Relaxed structures from a DFT study of vanadium (V, which isn't a vacancy) on Zn's site in ZnO (P63mc)

They can include metastable forms and reference structures, such as a clean host or a free molecule. Learned potentials proposed many of the starting structures, and made any amorphous part.

A periodic cell (O36VZn35, charge +3), relaxed in DD-RSH-CAM:
72
Lattice="9.7064 0 0 4.8532 8.406 0 0 0 10.4233" pbc="T T T"
Zn 3.336 1.932 0.03
Zn 6.388 1.93 0.029
V 9.711 1.866 0.006
Zn 7.994 4.723 0.031
Zn 11.431 4.722 0.031
Zn 6.472 7.359 0.031
Zn 12.956 7.364 0.029
Zn 9.714 7.474 0.022
O 9.711 1.867 1.7
O 3.234 1.871 1.964
O 6.479 1.871 1.964
O 4.857 4.67 1.957
O 8.093 4.665 1.964
O 11.328 4.663 1.965
O 6.471 7.473 1.963
O 9.71 7.472 1.983
O 12.951 7.473 1.964
Zn 4.856 0.926 2.625
Zn 3.255 3.744 2.63
Zn 6.459 3.744 2.63
Zn 4.857 6.519 2.631
Zn 8.1 6.542 2.627
Zn 11.321 6.541 2.625
Zn 1.745 0.862 2.66
Zn 7.965 0.86 2.662
Zn 9.71 3.879 2.661
O 1.619 0.938 4.581
O 4.86 0.939 4.586
O 8.098 0.937 4.583
O 3.24 3.736 4.59
O 6.48 3.737 4.589
O 9.712 3.733 4.583
O 4.86 6.542 4.59
O 8.093 6.539 4.587
O 11.334 6.538 4.585
Zn 3.258 1.88 5.211
Zn 6.46 1.882 5.213
Zn 9.712 1.869 5.182
Zn 4.86 4.672 5.206
Zn 8.077 4.682 5.211
Zn 11.349 4.681 5.211
Zn 6.477 7.454 5.211
Zn 9.714 7.474 5.205
Zn 12.95 7.453 5.213
O 3.235 1.865 7.21
O 6.479 1.865 7.211
O 9.71 1.867 7.192
O 4.857 4.669 7.187
O 8.097 4.668 7.21
O 11.324 4.668 7.209
O 6.476 7.476 7.21
O 9.711 7.472 7.187
O 12.946 7.475 7.211
Zn 1.627 0.93 7.659
Zn 8.087 0.929 7.661
Zn 9.711 3.742 7.653
Zn 4.857 0.92 7.792
Zn 3.251 3.742 7.79
Zn 6.463 3.742 7.791
Zn 4.858 6.523 7.79
Zn 8.105 6.544 7.792
Zn 11.316 6.544 7.793
O 4.861 0.932 9.794
O 3.236 3.735 9.783
O 6.484 3.735 9.783
O 4.861 6.547 9.783
O 8.1 6.542 9.794
O 11.328 6.542 9.795
O 1.411 1.066 9.883
O 8.308 1.06 9.883
O 9.718 3.488 9.885
Zn 4.86 4.671 10.412

A periodic cell (O36VZn35, charge +2, net moment 1 μB), relaxed in DD-RSH-CAM:
72
Lattice="9.7064 0 0 4.8532 8.406 0 0 0 10.4233" pbc="T T T"
Zn 3.299 1.914 0.019
Zn 6.418 1.911 0.022
Zn 8.049 4.703 0.013
Zn 11.395 4.699 0.018
Zn 6.482 7.416 0.013
Zn 12.952 7.402 0.021
Zn 9.718 7.477 0.015
O 9.693 1.856 1.78
O 3.228 1.869 1.971
O 6.473 1.869 1.973
O 4.859 4.671 1.963
O 8.096 4.663 1.962
O 11.323 4.657 1.969
O 6.472 7.476 1.962
O 9.71 7.471 1.98
O 12.946 7.468 1.972
Zn 1.67 0.899 2.627
Zn 4.849 0.928 2.619
Zn 8.018 0.889 2.635
Zn 3.25 3.742 2.619
Zn 6.465 3.741 2.619
Zn 9.705 3.791 2.626
Zn 4.857 6.526 2.619
Zn 8.096 6.538 2.616
Zn 11.319 6.532 2.619
O 1.611 0.941 4.574
O 4.858 0.939 4.588
O 8.099 0.938 4.58
O 3.241 3.737 4.587
O 6.481 3.737 4.588
O 9.712 3.722 4.574
O 4.861 6.544 4.588
O 8.093 6.537 4.584
O 11.332 6.536 4.588
Zn 3.246 1.876 5.205
Zn 6.468 1.876 5.21
Zn 9.709 1.866 5.211
Zn 4.861 4.673 5.204
Zn 8.09 4.675 5.207
Zn 11.337 4.672 5.205
Zn 6.478 7.466 5.207
Zn 9.713 7.474 5.203
Zn 12.948 7.462 5.21
O 3.233 1.866 7.2
O 6.48 1.864 7.208
O 9.704 1.863 7.214
O 4.86 4.672 7.187
O 8.102 4.667 7.203
O 11.324 4.665 7.2
O 6.478 7.48 7.204
O 9.712 7.473 7.187
O 12.945 7.478 7.208
Zn 1.63 0.932 7.732
Zn 8.08 0.926 7.735
Zn 9.713 3.742 7.733
Zn 4.854 0.926 7.796
Zn 3.249 3.742 7.797
Zn 6.47 3.742 7.797
Zn 4.859 6.53 7.797
Zn 8.102 6.542 7.793
Zn 11.319 6.538 7.796
O 4.86 0.936 9.794
O 1.495 1.053 9.843
O 9.746 3.565 9.838
O 3.248 3.742 9.786
O 6.494 3.739 9.787
O 8.102 6.543 9.791
O 11.33 6.539 9.793
O 4.867 6.556 9.787
O 8.223 1.013 9.889
V 9.704 1.862 10.409
Zn 4.87 4.679 10.414

A periodic cell (O36VZn35, charge +1, net moment 2 μB), relaxed in DD-RSH-CAM:
72
Lattice="9.7064 0 0 4.8532 8.406 0 0 0 10.4233" pbc="T T T"
Zn 3.271 1.882 0.005
Zn 6.448 1.882 0.005
Zn 8.072 4.692 0.005
Zn 11.356 4.69 0.005
Zn 6.484 7.443 0.005
Zn 12.944 7.442 0.005
Zn 9.714 7.474 0.005
O 9.71 1.867 1.888
O 3.234 1.867 1.973
O 6.48 1.867 1.973
O 4.857 4.669 1.969
O 8.096 4.666 1.973
O 11.325 4.665 1.973
O 6.473 7.476 1.973
O 9.71 7.471 1.977
O 12.948 7.476 1.973
Zn 1.641 0.922 2.62
Zn 4.856 0.931 2.608
Zn 8.072 0.921 2.621
Zn 3.244 3.738 2.608
Zn 6.47 3.738 2.608
Zn 9.71 3.757 2.62
Zn 4.857 6.531 2.607
Zn 8.094 6.538 2.609
Zn 11.326 6.537 2.608
O 1.615 0.941 4.585
O 4.86 0.938 4.583
O 8.104 0.941 4.585
O 3.242 3.738 4.583
O 6.479 3.738 4.583
O 9.713 3.727 4.585
O 4.861 6.541 4.583
O 8.095 6.539 4.584
O 11.333 6.539 4.583
Zn 3.246 1.873 5.205
Zn 6.475 1.873 5.205
Zn 9.713 1.87 5.231
Zn 4.861 4.673 5.205
Zn 8.092 4.674 5.206
Zn 11.336 4.673 5.205
Zn 6.478 7.47 5.206
Zn 9.714 7.475 5.203
Zn 12.95 7.469 5.205
O 3.237 1.866 7.193
O 6.476 1.866 7.194
O 9.71 1.867 7.229
O 4.858 4.67 7.188
O 8.095 4.669 7.194
O 11.326 4.668 7.193
O 6.476 7.474 7.194
O 9.711 7.472 7.186
O 12.945 7.473 7.194
Zn 1.636 0.925 7.78
Zn 4.856 0.929 7.8
Zn 8.077 0.924 7.779
Zn 3.243 3.738 7.806
Zn 6.471 3.738 7.806
Zn 9.711 3.752 7.781
Zn 4.857 6.533 7.806
Zn 8.096 6.539 7.8
Zn 11.324 6.539 7.8
O 4.86 0.933 9.79
O 1.574 0.967 9.819
O 8.145 0.964 9.819
O 3.238 3.735 9.792
O 6.484 3.735 9.792
O 9.715 3.677 9.819
O 4.861 6.547 9.792
O 8.099 6.542 9.789
O 11.328 6.541 9.79
V 9.71 1.868 10.399
Zn 4.861 4.672 10.415
